Relaxed structures: Ir7Ni2

In Ir7Ni2, every Ni atom was replaced by Mn, Fe or Pd. Each began in the structure of Ir7Ni2, and the atoms and the lattice relaxed within its symmetry.

Ir7Ni2 (P-31m), relaxed in PBEsol:
{"group": "P-31m", "cell": {"a": 4.636, "c": 6.47}, "sites": [["Ir", "1a", 0, 0, 0], ["Ir", "6k", 0, 0.3332, 0.3282], ["Ni", "2c", "1/3", "2/3", 0]]}

Ir7Mn2 (P-31m), spin-polarized, not the ground state, relaxed in HSE06 (doubtful):
{"group": "P-31m", "cell": {"a": 4.711, "c": 6.615}, "sites": [["Ir", "1a", 0, 0, 0], ["Ir", "6k", 0, 0.3278, 0.331], ["Mn", "2c", "1/3", "2/3", 0]]}

Ir7Fe2 (P-31m), spin-polarized, not the ground state, relaxed in HSE06 (doubtful):
{"group": "P-31m", "cell": {"a": 4.68, "c": 6.588}, "sites": [["Fe", "2c", "1/3", "2/3", 0], ["Ir", "1a", 0, 0, 0], ["Ir", "6k", 0, 0.329, 0.3288]]}

Ir7Pd2 (P-31m), relaxed in HSE06:
{"group": "P-31m", "cell": {"a": 4.706, "c": 6.626}, "sites": [["Ir", "1a", 0, 0, 0], ["Ir", "6k", 0, 0.328, 0.3375], ["Pd", "2c", "1/3", "2/3", 0]]}

Ir7Pd2 (P-31m), held on the lattice of Ir7Ni2, relaxed in PBEsol:
{"group": "P-31m", "cell": {"a": 4.636, "c": 6.47}, "sites": [["Ir", "1a", 0, 0, 0], ["Ir", "6k", 0, 0.3304, 0.3354], ["Pd", "2c", "1/3", "2/3", 0]]}

Ir7Pd2 (P-31m), held on the lattice of Ir7Ni2, relaxed in HSE06:
{"group": "P-31m", "cell": {"a": 4.639, "c": 6.445}, "sites": [["Ir", "1a", 0, 0, 0], ["Ir", "6k", 0, 0.3292, 0.3359], ["Pd", "2c", "1/3", "2/3", 0]]}
